Tetragonal BaSr2ZnSb2O from first principles

BaSr2ZnSb2O was modelled from BaSr2CaSb2O (I4mm) by replacing Ca by Zn.

How was it computed?
The geometry is from r2SCAN (VASP, 520 eV cutoff) under symmetry constraints. Single-point runs followed with the hybrid HSE06 (VASP). Values from PBEsol (Quantum ESPRESSO) and the machine-learned potential MACE-MPA-0 follow a separate relaxation.

Computing times, on virtual CPUs of a shared Intel Xeon server
Method | k-points | One run
r2SCAN (VASP) | 8×8×8 | not given
r2SCAN (GPAW) | 8×8×8 | 36 min on 8 CPUs
PBEsol (Quantum ESPRESSO) | 8×8×8 | not given
SCAN (VASP) | 8×8×8 | not given
v2-sregTM (VASP) | 8×8×8 | not given
HSE06 (VASP) | 8×8×8 | not given
MACE-MPA-0 | n/a | under 1 s on 1 CPU
One run is the wall time to compute the 7-atom cell from scratch, at fixed geometry with those k-points, plus any analysis of its bands, orbitals and charges, which differs between methods. HSE06 (VASP) takes its exact exchange from every second k-point along each axis.

A machine-learned potential finds that this structure, once disturbed, distorts and gains at least 87 meV per atom. HSE06 tends to make a metal's bands too wide and its moments too large, so a GGA is often nearer to measurement. The density of states is a broadened average over interpolated bands, and can be 20% or more from the value at the Fermi level itself.

Where are the atoms?
data_BaSr2ZnSb2O
_symmetry_space_group_name_H-M 'I4mm'
_symmetry_Int_Tables_number 107
_cell_length_a 4.86
_cell_length_b 4.86
_cell_length_c 19.026
_cell_angle_alpha 90
_cell_angle_beta 90
_cell_angle_gamma 90
loop_
_atom_site_label
_atom_site_fract_x
_atom_site_fract_y
_atom_site_fract_z
O1 0 0 0.7949
Zn1 0 0 0.6894
Sr1 0 0.5 0.3135
Sb1 0 0 0.4392
Sb2 0 0 0.1827
Ba1 0 0 0.0038

What is known of its stability?
At 0 K, MACE-MPA-0 finds it unstable, with imaginary vibration at the zone centre (down to 68i cm⁻¹).

What does the calculation predict?
Property | Method and value
Formation energy (eV/atom) | r2SCAN gives −1.277, PBEsol gives −1.113, MACE-MPA-0 gives −1.165
Volume per atom (Å³) | r2SCAN gives 32.10, PBEsol gives 30.67, MACE-MPA-0 gives 32.58
Density of states at E_F (states/eV per atom) | r2SCAN gives 0.36, HSE06 gives 0.25, PBEsol gives 0.37

It has no band gap in r2SCAN, and the states at the Fermi level are mainly Sb p. It has none in HSE06 either.